Relaxed structures: W2Mo3Ni

In W2Mo3Ni, every Mo atom was replaced by Ru or Ta. Each began in the structure of W2Mo3Ni, and the atoms and the lattice relaxed within its symmetry.

W2Mo3Ni (Cm), unstable to distortion according to a learned potential, relaxed in PBEsol:
{"group": "Cm", "cell": {"a": 9.065, "b": 2.624, "c": 8.444, "beta": 117.4}, "sites": [["Mo", "2a", 0.1604, 0.5, 0.8468], ["Mo", "2a", 0.336, 0, 0.6664], ["Mo", "2a", 0.4847, 0.5, 0.0101], ["Ni", "2a", 0.3332, 0, 0.1696], ["W", "2a", 0.0089, 0, 0.4883], ["W", "2a", 0.1768, 0.5, 0.3187]]}

W2Mo3Ni (Cm), unstable to distortion according to a learned potential, relaxed in r2SCAN+rVV10:
{"group": "Cm", "cell": {"a": 9.076, "b": 2.625, "c": 8.514, "beta": 117.44}, "sites": [["Mo", "2a", 0.1602, 0.5, 0.8468], ["Mo", "2a", 0.3359, 0, 0.666], ["Mo", "2a", 0.4849, 0.5, 0.0106], ["Ni", "2a", 0.3333, 0, 0.1702], ["W", "2a", 0.0089, 0, 0.4879], ["W", "2a", 0.1768, 0.5, 0.3186]]}

W2Mo3Ni (Cm), unstable to distortion according to a learned potential, relaxed in HSE06:
{"group": "Cm", "cell": {"a": 9.034, "b": 2.605, "c": 8.623, "beta": 117.71}, "sites": [["Mo", "2a", 0.1607, 0.5, 0.8464], ["Mo", "2a", 0.3363, 0, 0.6664], ["Mo", "2a", 0.486, 0.5, 0.0097], ["Ni", "2a", 0.3329, 0, 0.1697], ["W", "2a", 0.0089, 0, 0.489], ["W", "2a", 0.1752, 0.5, 0.3188]]}

W2Mo3Ni (Cm), unstable to distortion according to a learned potential, relaxed in HISS:
{"group": "Cm", "cell": {"a": 9.0, "b": 2.598, "c": 8.619, "beta": 117.65}, "sites": [["Mo", "2a", 0.1602, 0.5, 0.8463], ["Mo", "2a", 0.3364, 0, 0.6662], ["Mo", "2a", 0.4859, 0.5, 0.0096], ["Ni", "2a", 0.3331, 0, 0.1703], ["W", "2a", 0.0094, 0, 0.4891], ["W", "2a", 0.175, 0.5, 0.3185]]}

W2Ru3Ni (Cm), relaxed in PBEsol:
{"group": "Cm", "cell": {"a": 8.924, "b": 2.708, "c": 7.535, "beta": 114.77}, "sites": [["Ni", "2a", 0.3398, 0, 0.1733], ["Ru", "2a", 0.1678, 0.5, 0.8438], ["Ru", "2a", 0.3274, 0, 0.6651], ["Ru", "2a", 0.4959, 0.5, 0.9923], ["W", "2a", 0.0042, 0, 0.5097], ["W", "2a", 0.165, 0.5, 0.3158]]}

W2Ru3Ni (Cm), relaxed in r2SCAN+rVV10:
{"group": "Cm", "cell": {"a": 8.936, "b": 2.716, "c": 7.532, "beta": 114.71}, "sites": [["Ni", "2a", 0.3403, 0, 0.1738], ["Ru", "2a", 0.1683, 0.5, 0.845], ["Ru", "2a", 0.3265, 0, 0.6638], ["Ru", "2a", 0.4956, 0.5, 0.9922], ["W", "2a", 0.0044, 0, 0.5102], ["W", "2a", 0.1649, 0.5, 0.3151]]}

W2Ru3Ni (Cm), relaxed in HSE06:
{"group": "Cm", "cell": {"a": 8.904, "b": 2.733, "c": 7.482, "beta": 114.64}, "sites": [["Ni", "2a", 0.3396, 0, 0.1748], ["Ru", "2a", 0.1674, 0.5, 0.8426], ["Ru", "2a", 0.3259, 0, 0.6636], ["Ru", "2a", 0.4986, 0.5, 0.991], ["W", "2a", 0.0057, 0, 0.5134], ["W", "2a", 0.1629, 0.5, 0.3146]]}

W2Ru3Ni (Cm), relaxed in HISS:
{"group": "Cm", "cell": {"a": 8.872, "b": 2.734, "c": 7.431, "beta": 114.62}, "sites": [["Ni", "2a", 0.3399, 0, 0.1753], ["Ru", "2a", 0.1672, 0.5, 0.8429], ["Ru", "2a", 0.3251, 0, 0.6629], ["Ru", "2a", 0.4996, 0.5, 0.9911], ["W", "2a", 0.0056, 0, 0.5141], ["W", "2a", 0.1625, 0.5, 0.3137]]}

W2Ta3Ni (Cm), unstable to distortion according to a learned potential, relaxed in PBEsol:
{"group": "Cm", "cell": {"a": 9.385, "b": 2.738, "c": 8.303, "beta": 115.96}, "sites": [["Ni", "2a", 0.3356, 0, 0.1726], ["Ta", "2a", 0.1526, 0.5, 0.8497], ["Ta", "2a", 0.329, 0, 0.6614], ["Ta", "2a", 0.4822, 0.5, 0.0212], ["W", "2a", 0.0111, 0, 0.4782], ["W", "2a", 0.1895, 0.5, 0.3168]]}

W2Ta3Ni (Cm), unstable to distortion according to a learned potential, relaxed in r2SCAN+rVV10:
{"group": "Cm", "cell": {"a": 9.41, "b": 2.744, "c": 8.317, "beta": 115.82}, "sites": [["Ni", "2a", 0.3354, 0, 0.1719], ["Ta", "2a", 0.1525, 0.5, 0.8505], ["Ta", "2a", 0.3289, 0, 0.6616], ["Ta", "2a", 0.482, 0.5, 0.0219], ["W", "2a", 0.0114, 0, 0.4778], ["W", "2a", 0.1898, 0.5, 0.3163]]}

W2Ta3Ni (Cm), unstable to distortion according to a learned potential, relaxed in HSE06:
{"group": "Cm", "cell": {"a": 9.441, "b": 2.746, "c": 8.337, "beta": 115.72}, "sites": [["Ni", "2a", 0.3359, 0, 0.171], ["Ta", "2a", 0.1513, 0.5, 0.8507], ["Ta", "2a", 0.3274, 0, 0.6613], ["Ta", "2a", 0.4825, 0.5, 0.0229], ["W", "2a", 0.0116, 0, 0.4776], ["W", "2a", 0.1913, 0.5, 0.3165]]}

W2Ta3Ni (Cm), unstable to distortion according to a learned potential, relaxed in HISS:
{"group": "Cm", "cell": {"a": 9.421, "b": 2.749, "c": 8.282, "beta": 115.47}, "sites": [["Ni", "2a", 0.3362, 0, 0.1705], ["Ta", "2a", 0.1513, 0.5, 0.8516], ["Ta", "2a", 0.3274, 0, 0.6617], ["Ta", "2a", 0.4826, 0.5, 0.0235], ["W", "2a", 0.0116, 0, 0.4768], ["W", "2a", 0.191, 0.5, 0.316]]}

W2Ta3Ni (Cm), held on the lattice of W2Mo3Ni, relaxed in r2SCAN:
{"group": "Cm", "cell": {"a": 9.097, "b": 2.629, "c": 8.55, "beta": 117.49}, "sites": [["Ni", "2a", 0.3337, 0, 0.1703], ["Ta", "2a", 0.1568, 0.5, 0.8455], ["Ta", "2a", 0.3303, 0, 0.663], ["Ta", "2a", 0.4868, 0.5, 0.0191], ["W", "2a", 0.0074, 0, 0.4807], ["W", "2a", 0.1851, 0.5, 0.3213]]}

W2Ta3Ni (Cm), held on the lattice of W2Mo3Ni, relaxed in PBEsol:
{"group": "Cm", "cell": {"a": 9.066, "b": 2.624, "c": 8.444, "beta": 117.4}, "sites": [["Ni", "2a", 0.334, 0, 0.1712], ["Ta", "2a", 0.1566, 0.5, 0.8458], ["Ta", "2a", 0.3306, 0, 0.6628], ["Ta", "2a", 0.4863, 0.5, 0.0185], ["W", "2a", 0.0077, 0, 0.4807], ["W", "2a", 0.1849, 0.5, 0.321]]}

W2Ta3Ni (Cm), held on the lattice of W2Mo3Ni, relaxed in r2SCAN+rVV10:
{"group": "Cm", "cell": {"a": 9.075, "b": 2.625, "c": 8.513, "beta": 117.44}, "sites": [["Ni", "2a", 0.3338, 0, 0.1704], ["Ta", "2a", 0.1567, 0.5, 0.8458], ["Ta", "2a", 0.3304, 0, 0.663], ["Ta", "2a", 0.4865, 0.5, 0.019], ["W", "2a", 0.0075, 0, 0.4807], ["W", "2a", 0.1851, 0.5, 0.3211]]}

W2Ta3Ni (Cm), held on the lattice of W2Mo3Ni, relaxed in HSE06:
{"group": "Cm", "cell": {"a": 9.035, "b": 2.605, "c": 8.622, "beta": 117.71}, "sites": [["Ni", "2a", 0.3337, 0, 0.1694], ["Ta", "2a", 0.1571, 0.5, 0.8447], ["Ta", "2a", 0.3297, 0, 0.663], ["Ta", "2a", 0.4884, 0.5, 0.0193], ["W", "2a", 0.0066, 0, 0.4814], ["W", "2a", 0.1846, 0.5, 0.3223]]}

W2Ta3Ni (Cm), held on the lattice of W2Mo3Ni, relaxed in HISS:
{"group": "Cm", "cell": {"a": 9.003, "b": 2.597, "c": 8.618, "beta": 117.65}, "sites": [["Ni", "2a", 0.3334, 0, 0.1685], ["Ta", "2a", 0.1572, 0.5, 0.8448], ["Ta", "2a", 0.3296, 0, 0.6633], ["Ta", "2a", 0.4883, 0.5, 0.0197], ["W", "2a", 0.0067, 0, 0.4815], ["W", "2a", 0.1848, 0.5, 0.3223]]}
